Monoclinic Mn4Co4PbSi3 from first principles

The starting structure is that of Mn4Co4Si3Ge (Pm), with Ge replaced by Pb.

VASP relaxed the atoms and the lattice in PBE, with PBE PAW potentials (Si, Mn_pv, Co, Pb_d), a 520 eV cutoff, Gaussian smearing of 0.1 eV and 5×7×4 k-points along the computed cell's own vectors. The spins are collinear and spin–orbit coupling is left out, so no moment has an orbital part. An atom's moment is the part within a sphere round it, so the atoms' moments needn't add up to the cell's. In a test, such moments on V to Ni lay typically 0.2 to 0.4 μB from measured ordered moments. In a test, a search of spin orders like the one below ended with antiparallel spins for three in four known antiferromagnets, and with parallel ones for seven in eight ferromagnets.

Computing times, on virtual CPUs of a shared server
Method | k-points | Work | Runs | Total CPU time
PBE (VASP) | 5×7×4 | 1 cell of 12 atoms, relaxed | 6 | 5.1 h
A total includes any relaxation, mostly from another method's geometry, and further runs for band edges, spin states, other properties or references, whose cells and meshes can differ.

The PBE formation energy is against the pure elements, each relaxed by the same method, and has no fitted corrections. In a test on known compounds, such values lay typically 0.05 eV per atom from measured enthalpies, and over 0.18 in one case of ten. It doesn't show whether the crystal is stable against other compounds.

Property | Method and value
Net spin moment of the 12-atom cell | PBE gives 14.42 μB
Formation energy | PBE gives −0.173 eV/atom
Volume | PBE gives 13.16 Å³ per atom

In PBE the state given has parallel spins, and no gap or one of under 0.1 eV. Its spins started with sizes of 4 μB on Mn and 2.5 μB on Co. The crystal was first relaxed from a start with parallel spins, and two other patterns of signs were then tried at that geometry. The first state is the one given. The nearest other had antiparallel spins that cancel, and lay 32 meV per atom of Co or Mn above it. An order that wasn't tried may lie lower. The relaxation kept the symmetry of the atoms and their starting spins. Any distortions of under 0.02 Å were then averaged out.

The crystal is monoclinic, Pm (No. 6), with a = 5.865 Å, b = 3.756 Å, c = 7.181 Å, β = 93.2°. These and the sites are of the conventional cell, and the computed one has 12 atoms.

Element | Site | Position | Spin moment in PBE (μB)
Si | 1a | 0.2666, 0, 0.8815 | −0.09
Si | 1a | 0.7469, 0, 0.6276 | −0.10
Si | 1b | 0.7459, 1/2, 0.1111 | −0.10
Mn | 1a | 0.5735, 0, 0.2879 | 3.10
Mn | 1a | 0.0238, 0, 0.1524 | 3.05
Mn | 1b | 0.4880, 1/2, 0.7202 | 3.04
Mn | 1b | 0.9737, 1/2, 0.8182 | 3.06
Co | 1a | 0.6574, 0, 0.9341 | 0.73
Co | 1a | 0.1186, 0, 0.5920 | 0.38
Co | 1b | 0.3560, 1/2, 0.0436 | 0.64
Co | 1b | 0.8011, 1/2, 0.4471 | 0.81
Pb | 1b | 0.2484, 1/2, 0.3845 | −0.09